Relaxed structures: NaLi2CuTiSe4

Hydrostatic pressure was applied to NaLi2CuTiSe4. The atoms and the lattice relaxed at each pressure.

NaLi2CuTiSe4 (P-42m), at 1 GPa, relaxed in PBE (VASP):
{"group": "P-42m", "cell": {"a": 6.209, "c": 5.691}, "sites": [["Cu", "1c", 0, 0, 0.5], ["Li", "2e", 0, 0.5, 0], ["Na", "1b", 0.5, 0.5, 0.5], ["Se", "4n", 0.2238, 0.2238, 0.761], ["Ti", "1a", 0, 0, 0]]}

NaLi2CuTiSe4 (P-42m), at 2 GPa, relaxed in PBE (VASP):
{"group": "P-42m", "cell": {"a": 6.14, "c": 5.646}, "sites": [["Cu", "1c", 0, 0, 0.5], ["Li", "2e", 0, 0.5, 0], ["Na", "1b", 0.5, 0.5, 0.5], ["Se", "4n", 0.226, 0.226, 0.7605], ["Ti", "1a", 0, 0, 0]]}

NaLi2CuTiSe4 (P-42m), at 4 GPa, relaxed in PBE (VASP):
{"group": "P-42m", "cell": {"a": 6.026, "c": 5.571}, "sites": [["Cu", "1c", 0, 0, 0.5], ["Li", "2e", 0, 0.5, 0], ["Na", "1b", 0.5, 0.5, 0.5], ["Se", "4n", 0.2295, 0.2295, 0.7597], ["Ti", "1a", 0, 0, 0]]}
